Tetragonal RbNaMg2As2 from first principles

This crystal was derived from KNaMg2As2 (P4mm) by replacing K by Rb.

Method
r2SCAN: meta-GGA DFT (VASP), gave the structure
HSE06: hybrid DFT (VASP), at the r2SCAN geometry

Computing times, on virtual CPUs of a shared Intel Xeon server
Method | k-points | One run
r2SCAN (VASP) | 5×5×3 | not given
SCAN (GPAW) | 5×5×3 | 92 s on 2 CPUs
OFR2 (VASP) | 5×5×3 | not given
MN15 (VASP) | 3×3×2 | not given
HSE06 (VASP) | 3×3×2 | not given
One run is the wall time to compute the 6-atom cell from scratch, at fixed geometry with those k-points, plus any analysis of its bands, orbitals and charges, which differs between methods.

A mobility here is the drift mobility that phonons alone allow, with no impurities, defects or alloy disorder; a Hall mobility can be 0.6 to 2 times that. It is from the Boltzmann equation at the r2SCAN geometry, with bands fitted to a separate HSE06 run and spin–orbit coupling added. The phonons and couplings are PBEsol's, as the program for them takes no meta-GGA. The phonons are adjusted to match the speeds of sound and zone-centre vibrations of r2SCAN (VASP), and PBEsol's permittivity is lowered by a rule tuned to measured ones. In tests with r2SCAN the mobility was 0.7 to 1.2 times the highest measured one for the purest crystals (Si, Ge, GaAs and InP). Across 33 crystals this ratio was typically 1.3, as it was with PBEsol, and between 0.8 and 5 in four cases out of five. A change of under about 10% can be numerical.

Structure
The crystal is tetragonal (P4mm). Its primitive cell in JSON:
{"lattice_angstrom": [[4.4719, 0.0, 0.0], [0.0, 4.4719, 0.0], [0.0, 0.0, 8.0999]], "species": ["Na", "Mg", "Mg", "Rb", "As", "As"], "fractional": [[0.5, 0.5, 0.3274], [0.5, 0.0, 0.6258], [0.0, 0.5, 0.6258], [0.0, 0.0, 0.0004], [0.0, 0.0, 0.4329], [0.5, 0.5, 0.8048]]}

Properties
Method | Band gap (eV) | Formation energy (eV/atom) | Volume per atom (Å³) | Electron mobility at 300 K (mean over directions), in cm²/(V s)
r2SCAN | 1.32 | −0.787 | 27.00 | 296
HSE06 | 1.49 | n/a | n/a | n/a

In r2SCAN the valence edge is mainly As p; the conduction edge is mainly As s and Na s. MN15 typically makes a semiconductor's gap 1.1 eV too wide. The hybrid MN15 in the program VASP disagrees on the band gap, giving 2.58 eV. All-electron PBEsol in the program Elk disagrees on the band gap, giving 0.75 eV.

Stability
At 0 K, r2SCAN finds no imaginary vibration at the zone centre.